Relaxed structures: LiAg2Cd

Films of LiAg2Cd with (110) faces were cut to different thicknesses. Each has the bulk's composition, and bare surfaces. The in-plane lattice was held at the bulk's, and all atoms relaxed.

The (110) surface of LiAg2Cd (P4/mmm), 4.5 Å film, relaxed in PBEsol (Quantum ESPRESSO):
8
Lattice="6.4258 0 0 0 4.5337 0 0 0 15.2709" pbc="T T F"
Li 3.213 0 6.078
Cd 0 0 6.273
Ag 1.788 2.267 6.78
Ag 4.637 2.267 6.78
Ag 1.788 0 8.491
Ag 4.637 0 8.491
Cd 0 2.267 8.998
Li 3.213 2.267 9.192

The (110) surface of LiAg2Cd (P4/mmm), 6.8 Å film, relaxed in PBEsol (Quantum ESPRESSO):
12
Lattice="6.4258 0 0 0 4.5337 0 0 0 17.5417" pbc="T T F"
Li 3.213 0 6.22
Cd 0 0 6.469
Ag 1.767 2.267 6.623
Ag 4.659 2.267 6.623
Ag 1.806 0 8.771
Ag 4.619 0 8.771
Cd 0 2.267 8.771
Li 3.213 2.267 8.771
Ag 1.767 2.267 10.919
Ag 4.659 2.267 10.919
Cd 0 0 11.073
Li 3.213 0 11.321

The (110) surface of LiAg2Cd (P4/mmm), 9.1 Å film, relaxed in PBEsol (Quantum ESPRESSO):
16
Lattice="6.4258 0 0 0 4.5337 0 0 0 19.8126" pbc="T T F"
Li 3.213 0 6.062
Cd 0 0 6.247
Ag 1.718 2.267 6.717
Ag 4.708 2.267 6.717
Ag 1.779 0 8.517
Ag 4.647 0 8.517
Cd 0 2.267 8.995
Li 3.213 2.267 8.95
Cd 0 0 10.817
Li 3.213 0 10.862
Ag 1.779 2.267 11.296
Ag 4.647 2.267 11.296
Ag 1.718 0 13.095
Ag 4.708 0 13.095
Cd 0 2.267 13.565
Li 3.213 2.267 13.751
